Relaxed structures: Cd2SnSiAs4

One point defect at a time was put into Cd2SnSiAs4: Si vacancy; Si-on-As antisite; Cu interstitial. The perfect cell has 32 atoms. Its lattice was held, and the atoms relaxed.

A neutral Si vacancy in Cd2SnSiAs4 (I-42m), 32-atom cell, relaxed in r2SCAN:
{"group": "I-4m2", "cell": {"a": 8.245, "c": 24.555}, "sites": [["As", "8i", 0, 0.2064, 0.0457], ["As", "8i", 0, 0.2313, 0.5594], ["As", "8i", 0, 0.269, 0.8101], ["As", "8i", 0, 0.2736, 0.3107], ["Cd", "16j", 0.2324, 0.25, 0.1208], ["Si", "2b", 0, 0, 0.5], ["Si", "2c", 0, 0.5, 0.25], ["Si", "2d", 0, 0.5, 0.75], ["Sn", "4e", 0, 0, 0.2509], ["Sn", "4f", 0, 0.5, 0.004]]}

A neutral Si vacancy in Cd2SnSiAs4 (I-42m), 32-atom cell, relaxed in PBEsol:
{"group": "I-4m2", "cell": {"a": 8.235, "c": 24.295}, "sites": [["As", "8i", 0, 0.1973, 0.043], ["As", "8i", 0, 0.232, 0.5603], ["As", "8i", 0, 0.2676, 0.8106], ["As", "8i", 0, 0.2752, 0.3124], ["Cd", "16j", 0.2297, 0.2484, 0.1201], ["Si", "2b", 0, 0, 0.5], ["Si", "2c", 0, 0.5, 0.25], ["Si", "2d", 0, 0.5, 0.75], ["Sn", "4e", 0, 0, 0.2521], ["Sn", "4f", 0, 0.5, 0.0044]]}

A neutral Si-on-As antisite in Cd2SnSiAs4 (I-42m), 32-atom cell, relaxed in r2SCAN:
32
Lattice="5.8298 5.8298 0 -5.8298 5.8298 0 0 5.8298 12.2777" pbc="T T T"
Sn 5.826 5.834 0.015
Si 2.92 8.74 0.012
As -1.572 4.259 1.453
As -4.235 7.412 1.453
As 1.571 7.402 1.453
As -1.582 10.065 1.453
Cd -0.006 2.9 3.075
Cd -2.98 5.768 3.091
Cd 2.93 5.836 3.075
Cd 0.061 8.81 3.091
As 1.331 4.499 4.683
As -1.338 7.168 4.665
As 4.488 7.171 4.713
Si 1.328 10.332 4.692
Si -0.002 5.831 6.148
Sn -2.918 8.748 6.142
Sn 2.882 8.778 6.094
Si 0.012 11.648 6.127
As 1.35 7.158 7.585
As -1.343 10.328 7.597
As 4.501 10.31 7.585
As 1.332 13.002 7.597
Cd -0.001 8.73 9.193
Cd -2.926 11.649 9.219
Cd 2.93 11.661 9.193
Cd 0.01 14.586 9.219
As -1.58 7.41 10.827
As -4.25 10.079 10.847
As 1.583 10.077 10.801
As -1.58 13.24 10.816
Si 2.911 8.749 12.265
Sn 0.005 11.655 12.263

A neutral Si-on-As antisite in Cd2SnSiAs4 (I-42m), 32-atom cell, relaxed in PBEsol:
32
Lattice="5.8229 5.8229 0 -5.8229 5.8229 0 0 5.8229 12.1474" pbc="T T T"
Si 2.917 8.729 0.014
Sn -0.003 11.649 0.018
As -1.568 4.254 1.456
As -4.228 7.402 1.458
As 1.569 7.391 1.456
As -1.579 10.051 1.458
Cd -0.006 2.894 3.042
Cd 2.929 5.829 3.042
Cd -2.968 5.766 3.058
Cd 0.057 8.791 3.058
As 1.329 4.494 4.615
As -1.337 7.16 4.597
As 4.481 7.165 4.649
Si 1.323 10.323 4.619
Sn 2.873 8.773 6.026
Si -0.003 5.826 6.082
Sn -2.915 8.738 6.075
Si 0.014 11.632 6.063
As 1.351 7.152 7.52
As -1.342 10.316 7.534
As 4.494 10.295 7.52
As 1.33 12.988 7.534
Cd -0.003 8.718 9.094
Cd -2.923 11.636 9.123
Cd 2.928 11.649 9.094
Cd 0.01 14.569 9.123
As -1.577 7.399 10.697
As -4.245 10.068 10.716
As 1.582 10.064 10.664
As -1.578 13.224 10.684
Si 2.907 8.739 12.134
Sn 0.007 11.639 12.131

A neutral Cu interstitial in Cd2SnSiAs4 (I-42m), 32-atom cell, relaxed in r2SCAN:
33
Lattice="5.8298 5.8298 0 -5.8298 5.8298 0 0 5.8298 12.2777" pbc="T T T"
Sn 0.021 0.107 0.003
As -1.568 4.329 1.446
As 1.609 7.491 1.441
As -1.578 10.175 1.434
As -4.235 7.528 1.455
Cd -2.964 5.869 3.027
Cd -0.091 8.717 2.994
Cd 0.027 3.033 3.063
Cd 2.951 5.929 3.051
As 4.578 7.216 4.637
As 1.34 4.638 4.655
As -1.395 7.213 4.744
As 1.285 10.33 4.664
Si 0.042 5.922 6.138
Sn 2.941 8.718 6.096
Si 0.038 11.761 6.13
Sn -2.891 8.963 6.157
Cu 2.704 11.65 6.26
As 4.507 10.405 7.55
As 1.324 7.24 7.606
As -1.248 10.462 7.618
As 1.29 13.202 7.591
Cd 0.019 8.83 9.227
Cd -2.896 11.748 9.175
Cd 2.897 11.793 9.21
Cd -0.065 14.728 9.355
As -1.574 7.508 10.823
As -4.205 10.2 10.832
As 1.609 10.164 10.81
As -1.608 13.296 10.847
Si -2.903 8.837 12.274
Si 2.927 8.84 12.274
Sn 0.023 11.735 12.272

A neutral Cu interstitial in Cd2SnSiAs4 (I-42m), 32-atom cell, relaxed in PBEsol:
33
Lattice="5.8229 5.8229 0 -5.8229 5.8229 0 0 5.8229 12.1474" pbc="T T T"
Sn 0.029 0.107 0.004
As -1.566 4.331 1.448
As 1.613 7.479 1.448
As -1.581 10.174 1.433
As -4.226 7.517 1.464
Cd -0.111 8.695 2.944
Cd 0.026 3.033 3.026
Cd -2.972 5.85 3.012
Cd 2.951 5.926 3.034
As 1.344 4.624 4.591
As 4.587 7.206 4.574
As 1.276 10.285 4.597
As -1.399 7.2 4.687
Sn 2.944 8.706 6.029
Si 0.048 5.915 6.075
Sn -2.88 8.956 6.104
Si 0.061 11.744 6.068
Cu 2.698 11.677 6.143
As 1.328 7.236 7.546
As 4.485 10.402 7.475
As 1.282 13.206 7.534
As -1.227 10.445 7.561
Cd 0.017 8.808 9.144
Cd -2.887 11.727 9.068
Cd 2.877 11.785 9.092
Cd -0.09 14.73 9.262
As -1.579 7.484 10.693
As -4.197 10.187 10.697
As 1.611 10.152 10.676
As -1.609 13.27 10.719
Si -2.897 8.826 12.145
Si 2.925 8.828 12.145
Sn 0.031 11.72 12.142
